Trigonal Na3ClF2 from first principles

This crystal was derived from Na3HF2 (P-3m1) by replacing H by Cl.

Method
The geometry is from HSE06 (our DFT code, 420 eV cutoff) under symmetry constraints. Single-point runs followed with RPA@r2SCAN (VASP). Values from r2SCAN (our DFT code) follow a separate relaxation.

Computing times, on virtual CPUs of a shared AMD EPYC server
Method | k-points | One run
HSE06 (our DFT code) | 8×8×3 | 28 s on 2 CPUs
r2SCAN (our DFT code) | 8×8×3 | 17 s on 1 CPU
r2SCAN+rVV10 (VASP) | 8×8×3 | not given
B1WC (VASP) | 4×4×2 | not given
RPA@r2SCAN (VASP) | n/a | not given
HSE06+BSE (VASP) | 8×8×3 | not given
One run is the wall time to compute the 6-atom cell from scratch, at fixed geometry with those k-points, plus any analysis of its bands, orbitals and charges, which differs between methods. Semilocal runs correct the energies, forces and stresses of B1WC (VASP) for a coarse k-mesh, and a single run's time leaves them out. The time of a method with +BSE in its name includes its semilocal bands and screening, but not the run whose gap it borrows. The RPA's time for a cell covers about twenty starts of its program, on the primitive cell and several k-meshes, which count as one run.

The RPA's numerical error is about 5 meV per atom in a crystal with a clear gap and 15 in one without, or at times three times that, so it doesn't resolve smaller differences.

Properties
Method | Band gap (eV) | Formation energy (eV/atom) | Volume per atom (Å³) | Harmonic-mean electron mass (m_e)
HSE06 | 5.36 | −2.458 | 15.57 | n/a
r2SCAN | 4.62 | −2.595 | 15.17 | 0.537
RPA@r2SCAN | n/a | −2.632 | n/a | n/a

In HSE06 the gap is direct. SOGGA11 in the program VASP disagrees on the volume per atom, giving 19.09 Å³. Excitons were added by the Bethe-Salpeter equation (HSE06+BSE, in VASP), on PBEsol bands moved rigidly to the gap of HSE06. The equation's k-mesh and limited bands can put its refractive index 5% off, or 10% near the absorption edge. HSE06's gap is often 1 to 3 eV too narrow in a wide-gap crystal, and about 1 eV in a thin film, which puts the excitons too low by as much, and an index up to 15% too high. In HSE06+BSE, the mean refractive index at 589 nm is 1.59.

Stability
At 0 K, HSE06 finds no imaginary vibration at the zone centre.

Structure
data_Na3ClF2
_symmetry_space_group_name_H-M 'P-3m1'
_symmetry_Int_Tables_number 164
_cell_length_a 3.531
_cell_length_b 3.531
_cell_length_c 8.655
_cell_angle_alpha 90
_cell_angle_beta 90
_cell_angle_gamma 120
loop_
_atom_site_label
_atom_site_fract_x
_atom_site_fract_y
_atom_site_fract_z
Cl1 0 0 0.5
F1 0.6667 0.3333 0.1467
Na1 0 0 0
Na2 0.3333 0.6667 0.2954